Computed properties of Ti2ZnGe (I4/mmm)

Ti2ZnGe was derived from Ti2ZnSn (I4/mmm) by replacing Sn by Ge.

Our DFT code relaxed the cell in r2SCAN, with our DFT code's soft PAW datasets, plane waves to 500 eV, Gaussian smearing of 0.1 eV. A copy was also relaxed with the hybrid HSE06 (our DFT code).

Computing times, on virtual CPUs of a shared AMD EPYC server
Method | k-points | One run
r2SCAN (our DFT code) | 14×14×14 | 65 s on 1 CPU
LAK (VASP) | 14×14×14 | not given
mBEEF (VASP) | 14×14×14 | not given
HSE12 (our DFT code) | 11×11×11 | 39 s on 8 CPUs
HSE06 (our DFT code) | 11×11×11 | 37 s on 8 CPUs
PBEsol+DMFT (w2dynamics) | 14×14×14 | not given
One run is the wall time to compute the 4-atom cell from scratch, at fixed geometry with those k-points, plus any analysis of its bands, orbitals and charges, which differs between methods. DMFT's k-points and times are for primitive cells, which can have fewer atoms, and one run covers its bands and all the iterations of its loop.

The plasma energy is the unscreened one, from the bands' slopes on the Fermi surface, which was sampled on a fine grid of its own, and not on the k-mesh. It is not the plasmon's energy, which is shifted by transitions between bands. Among metals that have been measured, Drude fits to optical data mostly come within 10% of such values for simple and noble metals. They are up to about 40% lower for transition metals and their compounds, and lower still for strongly correlated ones. The mean over directions is a root mean square. The resistivity is only the part that phonons cause in a perfect, ordered crystal, by the Boltzmann equation with harmonic phonons and no thermal expansion. In tests, half of 74 compounds measured 1.1 to 2 times r2SCAN's value, or 1.2 to 2.1 times PBEsol's, in part from their defects. A quarter measured more, carbides often several times as much, and a few about a third less than was computed. The mean over directions is the inverse of the mean conductivity, and is near a polycrystal's value. HSE06 tends to make a metal's bands too wide and its moments too large, so a GGA is often nearer to measurement.

The crystal is tetragonal (I4/mmm). Its primitive cell in extended XYZ format, in Å:
4
Lattice="-1.9701 1.9701 3.9066 1.9701 -1.9701 3.9066 1.9701 1.9701 -3.9066" pbc="T T T"
Ti 0 1.97 1.953
Ti 1.97 0 1.953
Zn 0 0 0
Ge 0 0 3.907

Formation energy (eV/atom): r2SCAN gives −0.445, HSE06 gives −0.437
Volume per atom (Å³): r2SCAN gives 15.16, HSE06 gives 15.19
Resistivity from phonons at 300 K (mean over directions), in μΩ cm: r2SCAN gives 22.1
Drude plasma energy (mean over directions), in eV: r2SCAN gives 4.24

It has no band gap in r2SCAN, and the states at the Fermi level are mainly Ti d. It has none in HSE12 or HSE06 either. Dynamical mean-field theory (PBEsol+DMFT in w2dynamics; U = 3.7 eV and J = 0.57 eV on Ti d) describes the paramagnet at 600 K. Such results depend on U and J. The paramagnet is a Fermi liquid. It has a mass enhancement of 1.3 and no large unscreened d moment.

At 0 K, r2SCAN finds no imaginary vibration in a supercell of 500 atoms.